Relaxed structures: WCo3

In WCo3, the spins of the Co atoms were started parallel, alternating in sign from one plane of Co to the next, or absent. The atoms, the lattice and the sizes of the moments relaxed in each state.

WCo3 (Pm-3n), spins ferromagnetic, relaxed in PBEsol (Quantum ESPRESSO):
{"group": "Pm-3n", "cell": {"a": 4.529}, "sites": [["Co", "6c", 0, 0.5, 0.25], ["W", "2a", 0, 0, 0]]}

WCo3 (Pm-3n), spins ferromagnetic, relaxed in r2SCAN (our DFT code):
{"group": "Pm-3n", "cell": {"a": 4.559}, "sites": [["Co", "6c", 0, 0.5, 0.25], ["W", "2a", 0, 0, 0]]}

WCo3 (started in Pm-3n), spins alternating (111) planes, relaxed in PBEsol (Quantum ESPRESSO):
{"group": "R32", "cell": {"a": 6.74, "c": 6.948}, "sites": [["Co", "9d", 0, 0.7117, 0], ["Co", "9e", 0, 0.288, 0.5], ["W", "6c", 0, 0, 0.2498]]}

WCo3 (Pm-3n), no spin, relaxed in PBEsol (Quantum ESPRESSO):
{"group": "Pm-3n", "cell": {"a": 4.512}, "sites": [["Co", "6c", 0, 0.5, 0.25], ["W", "2a", 0, 0, 0]]}

WCo3 (Pm-3n), no spin, relaxed in r2SCAN (our DFT code):
{"group": "Pm-3n", "cell": {"a": 4.527}, "sites": [["Co", "6c", 0, 0.5, 0.25], ["W", "2a", 0, 0, 0]]}
